Nb4V2CN5 (P3m1)

The starting structure is that of NbN (P6_3/mmc), with 1/3 of the Nb replaced by V and 1/6 of the N replaced by C in one ordered arrangement.

Our DFT code relaxed the cell in r2SCAN, with our DFT code's soft PAW datasets, plane waves to 500 eV, Gaussian smearing of 0.1 eV. A copy was also relaxed with PBEsol (our DFT code).

Computing times, on virtual CPUs of a shared Intel Xeon server
Method | k-points | One run
r2SCAN (our DFT code) | 14×14×2 | 2 min on 1 CPU
PBEsol (our DFT code) | 14×14×2 | 61 s on 1 CPU
mBEEF (VASP) | 14×14×2 | not given
SCAN (VASP) | 14×14×2 | not given
HSE06 (our DFT code) | 13×13×2 | 82 s on 6 CPUs
PBEsol+DMFT (w2dynamics) | 16×16×2 | not given
One run is the wall time to compute the 12-atom cell from scratch, at fixed geometry with those k-points, plus any analysis of its bands, orbitals and charges, which differs between methods. DMFT's k-points and times are for primitive cells, which can have fewer atoms, and one run covers its bands and all the iterations of its loop.

The formation energy's elemental references include diamond-cubic C. The resistivity is only the part that phonons cause in a perfect, ordered crystal, by the Boltzmann equation with harmonic phonons and no thermal expansion. In tests, half of 74 compounds measured 1.1 to 2 times r2SCAN's value, or 1.2 to 2.1 times PBEsol's, in part from their defects. A quarter measured more, carbides often several times as much, and a few about a third less than was computed. The mean over directions is the inverse of the mean conductivity, and is near a polycrystal's value.

The crystal is trigonal (P3m1). Its primitive cell in extended XYZ format, in Å:
12
Lattice="2.932 0 0 -1.466 2.5392 0 0 0 16.2216" pbc="T T T"
C 0 0 16.177
N 0 0 2.765
N 0 0 8.064
N 0 0 5.542
N 0 0 13.363
N 0 0 10.861
V 0 1.693 6.804
V 0 1.693 12.132
Nb 1.466 0.846 4.139
Nb 0 1.693 1.312
Nb 1.466 0.846 9.464
Nb 1.466 0.846 14.818

Property | Method and value
Formation energy (eV/atom) | r2SCAN gives −1.118, PBEsol gives −1.120
Volume per atom (Å³) | r2SCAN gives 10.06, PBEsol gives 9.86
Resistivity from phonons at 300 K (mean over directions), in μΩ cm | r2SCAN gives 29.3, PBEsol gives 23.9
Bulk modulus (GPa) | PBEsol gives 331

It has no band gap in r2SCAN, and the states at the Fermi level are mainly Nb d and V d. It has none in HSE06 either. Dynamical mean-field theory (PBEsol+DMFT in w2dynamics; U = 3.1 eV and J = 0.48 eV on Nb d; U = 5.8 eV and J = 0.64 eV on V d; a static U of 6 eV on N p) describes the paramagnet at 600 K. Such results depend on U and J, and some true Mott insulators stay metals. The paramagnet is a Fermi liquid. It has a mass enhancement of 1.2 and no large unscreened d moment.

At 0 K, r2SCAN finds no imaginary vibration in a supercell of 600 atoms.